Trigonal MgCu3O4 from first principles

This crystal was modelled from MgZn3O4 (P3m1; itself made from ZnO by substitution) by replacing Zn by Cu.

Our DFT code relaxed the cell in PBEsol, with our DFT code's soft PAW datasets, plane waves to 420 eV, Gaussian smearing of 0.1 eV. A copy was also relaxed with the machine-learned potential MACE-MPA-0 and BLYP (VASP).

Computing times, on virtual CPUs of a shared Intel Xeon (Granite Rapids) server
Method | k-points | One run
PBEsol (our DFT code) | 12×12×3 | 1.8 min on 1 CPU
BLYP (VASP) | 12×12×3 | not given
MACE-MPA-0 | n/a | under 1 s on 1 CPU
One run is the wall time to compute the 8-atom cell from scratch, at fixed geometry with those k-points, plus any analysis of its bands, orbitals and charges, which differs between methods.

The density of states is a broadened average over interpolated bands, and can be 20% or more from the value at the Fermi level itself.

data_MgCu3O4
_symmetry_space_group_name_H-M 'P3m1'
_symmetry_Int_Tables_number 156
_cell_length_a 3.171
_cell_length_b 3.171
_cell_length_c 10.368
_cell_angle_alpha 90
_cell_angle_beta 90
_cell_angle_gamma 120
loop_
_atom_site_label
_atom_site_fract_x
_atom_site_fract_y
_atom_site_fract_z
O1 0.6667 0.3333 0.4411
O2 0.3333 0.6667 0.1866
O3 0.6667 0.3333 0.9395
O4 0.3333 0.6667 0.6921
Mg1 0.3333 0.6667 0.4986
Cu1 0.6667 0.3333 0.2512
Cu2 0.3333 0.6667 0.0014
Cu3 0.6667 0.3333 0.75

At 0 K, PBEsol finds no imaginary vibration at the zone centre.

Formation energy (eV/atom): PBEsol gives −0.964
Volume per atom (Å³): PBEsol gives 11.28, MACE-MPA-0 gives 11.78, BLYP gives 12.21
Bulk modulus (GPa): MACE-MPA-0 gives 127
Density of states at E_F (states/eV per atom): PBEsol gives 0.96, BLYP gives 1.07
Highest phonon at Γ (cm⁻¹): PBEsol gives 581, MACE-MPA-0 gives 536

It has no band gap in PBEsol, and the states at the Fermi level are mainly Cu d and O p.